Relaxed structures: SnPtS2Se2

One point defect at a time was put into SnPtS2Se2: S vacancy; S interstitial. The perfect cell has 24 atoms. Its lattice was held, and the atoms relaxed.

SnPtS2Se2 (P-3m1), relaxed in PBE+D3(BJ) (VASP):
{"group": "P-3m1", "cell": {"a": 3.726, "c": 10.642}, "sites": [["Pt", "1b", 0, 0, 0.5], ["S", "2d", "1/3", "2/3", 0.1376], ["Se", "2d", "1/3", "2/3", 0.6223], ["Sn", "1a", 0, 0, 0]]}

A neutral S vacancy in SnPtS2Se2 (P-3m1), 24-atom cell, relaxed in PBE+D3(BJ) (VASP):
23
Lattice="7.4529 0 0 -3.7265 6.4544 0 0 0 10.6421" pbc="T T T"
Sn 0.061 6.414 0.039
Sn -1.399 2.954 0.976
S 1.955 5.32 1.418
S 3.519 2.149 1.468
S -1.97 5.551 1.468
Se 1.728 1.148 3.968
Se 5.549 1.122 3.952
Se -0.065 4.307 3.952
Se 3.654 4.339 3.997
Pt 3.644 0.042 5.204
Pt 7.377 0.037 5.302
Pt 1.788 3.266 5.302
Pt 5.524 3.26 5.283
Se -0.074 2.188 6.606
Se 3.663 2.157 6.556
Se -1.905 5.422 6.556
Se 1.745 5.441 6.586
S 3.873 4.213 8.94
S 1.907 1.045 9.13
S 5.684 1.171 9.391
S -0.041 4.165 9.391
Sn 2.099 3.298 10.346
Sn 3.778 6.206 10.346

A neutral S interstitial in SnPtS2Se2 (P-3m1), 24-atom cell, relaxed in PBE+D3(BJ) (VASP):
25
Lattice="7.4529 0 0 -3.7265 6.4544 0 0 0 10.6421" pbc="T T T"
S 1.9 5.454 1.33
S 4.1 2.231 1.408
S -1.834 5.506 1.357
S -0.436 2.012 1.63
S 1.58 2.309 1.829
Se 1.838 0.981 4.24
Se 5.546 0.987 4.189
Se -0.021 4.244 4.162
Se 3.696 4.238 4.152
Pt 1.838 3.158 5.479
Pt 5.562 3.159 5.462
Pt -0.017 6.375 5.502
Pt 3.69 6.375 5.493
Se -0.029 2.089 6.763
Se 3.705 2.088 6.767
Se -1.889 5.303 6.76
Se 1.837 5.305 6.767
S 5.606 1.15 9.046
S 3.821 4.428 9.003
S 1.881 1.144 9.141
S 0.046 4.395 9.084
Sn 1.991 3.437 10.35
Sn -1.799 3.384 10.48
Sn -0.02 0.109 10.562
Sn 3.79 0.164 10.627
